Relaxed structures: NiMn

In NiMn, one Mn atom in 16 was replaced by Fe, Co or Cu. All runs used one cell of 32 atoms, in which the atoms and the lattice relaxed.

NiMn (Pm-3m), spin-polarized, relaxed in r2SCAN+rVV10:
{"group": "Pm-3m", "cell": {"a": 2.908}, "sites": [["Mn", "1a", 0, 0, 0], ["Ni", "1b", 0.5, 0.5, 0.5]]}

Fe substituting for Mn in NiMn (Pm-3m), 1 in 16, spin-polarized, relaxed in r2SCAN:
{"group": "Fm-3m", "cell": {"a": 11.665}, "sites": [["Fe", "4a", 0, 0, 0], ["Mn", "4b", 0, 0, 0.5], ["Mn", "8c", 0.25, 0.25, 0.25], ["Mn", "24d", 0, 0.25, 0.25], ["Mn", "24e", 0, 0, 0.2506], ["Ni", "32f", 0.1233, 0.1233, 0.1233], ["Ni", "32f", 0.125, 0.125, 0.375]]}

Fe substituting for Mn in NiMn (Pm-3m), 1 in 16, spin-polarized, relaxed in PBEsol:
{"group": "Fm-3m", "cell": {"a": 11.458}, "sites": [["Fe", "4a", 0, 0, 0], ["Mn", "4b", 0, 0, 0.5], ["Mn", "8c", 0.25, 0.25, 0.25], ["Mn", "24d", 0, 0.25, 0.25], ["Mn", "24e", 0, 0, 0.2498], ["Ni", "32f", 0.124, 0.124, 0.124], ["Ni", "32f", 0.125, 0.125, 0.375]]}

Fe substituting for Mn in NiMn (Pm-3m), 1 in 16, spin-polarized, relaxed in r2SCAN+rVV10:
{"group": "Fm-3m", "cell": {"a": 11.617}, "sites": [["Fe", "4a", 0, 0, 0], ["Mn", "4b", 0, 0, 0.5], ["Mn", "8c", 0.25, 0.25, 0.25], ["Mn", "24d", 0, 0.25, 0.25], ["Mn", "24e", 0, 0, 0.2506], ["Ni", "32f", 0.1233, 0.1233, 0.1233], ["Ni", "32f", 0.125, 0.125, 0.375]]}

Co substituting for Mn in NiMn (Pm-3m), 1 in 16, spin-polarized, relaxed in r2SCAN:
{"group": "Fm-3m", "cell": {"a": 11.643}, "sites": [["Co", "4a", 0, 0, 0], ["Mn", "4b", 0, 0, 0.5], ["Mn", "8c", 0.25, 0.25, 0.25], ["Mn", "24d", 0, 0.25, 0.25], ["Mn", "24e", 0, 0, 0.2473], ["Ni", "32f", 0.1247, 0.1247, 0.3753], ["Ni", "32f", 0.1248, 0.1248, 0.1248]]}

Co substituting for Mn in NiMn (Pm-3m), 1 in 16, spin-polarized, relaxed in PBEsol:
{"group": "Fm-3m", "cell": {"a": 11.444}, "sites": [["Co", "4a", 0, 0, 0], ["Mn", "4b", 0, 0, 0.5], ["Mn", "8c", 0.25, 0.25, 0.25], ["Mn", "24d", 0, 0.25, 0.25], ["Mn", "24e", 0, 0, 0.246], ["Ni", "32f", 0.1245, 0.1245, 0.3755], ["Ni", "32f", 0.1255, 0.1255, 0.1255]]}

Co substituting for Mn in NiMn (Pm-3m), 1 in 16, spin-polarized, relaxed in r2SCAN+rVV10:
{"group": "Fm-3m", "cell": {"a": 11.596}, "sites": [["Co", "4a", 0, 0, 0], ["Mn", "4b", 0, 0, 0.5], ["Mn", "8c", 0.25, 0.25, 0.25], ["Mn", "24d", 0, 0.25, 0.25], ["Mn", "24e", 0, 0, 0.2473], ["Ni", "32f", 0.1247, 0.1247, 0.3753], ["Ni", "32f", 0.1248, 0.1248, 0.1248]]}

Cu substituting for Mn in NiMn (Pm-3m), 1 in 16, spin-polarized, relaxed in r2SCAN:
{"group": "Fm-3m", "cell": {"a": 11.637}, "sites": [["Cu", "4a", 0, 0, 0], ["Mn", "4b", 0, 0, 0.5], ["Mn", "8c", 0.25, 0.25, 0.25], ["Mn", "24d", 0, 0.25, 0.25], ["Mn", "24e", 0, 0, 0.2466], ["Ni", "32f", 0.1245, 0.1245, 0.3755], ["Ni", "32f", 0.1259, 0.1259, 0.1259]]}

Cu substituting for Mn in NiMn (Pm-3m), 1 in 16, spin-polarized, relaxed in PBEsol:
{"group": "Fm-3m", "cell": {"a": 11.448}, "sites": [["Cu", "4a", 0, 0, 0], ["Mn", "4b", 0, 0, 0.5], ["Mn", "8c", 0.25, 0.25, 0.25], ["Mn", "24d", 0, 0.25, 0.25], ["Mn", "24e", 0, 0, 0.2464], ["Ni", "32f", 0.1245, 0.1245, 0.3755], ["Ni", "32f", 0.1265, 0.1265, 0.1265]]}

Cu substituting for Mn in NiMn (Pm-3m), 1 in 16, spin-polarized, relaxed in r2SCAN+rVV10:
{"group": "Fm-3m", "cell": {"a": 11.589}, "sites": [["Cu", "4a", 0, 0, 0], ["Mn", "4b", 0, 0, 0.5], ["Mn", "8c", 0.25, 0.25, 0.25], ["Mn", "24d", 0, 0.25, 0.25], ["Mn", "24e", 0, 0, 0.2466], ["Ni", "32f", 0.1245, 0.1245, 0.3755], ["Ni", "32f", 0.1258, 0.1258, 0.1258]]}
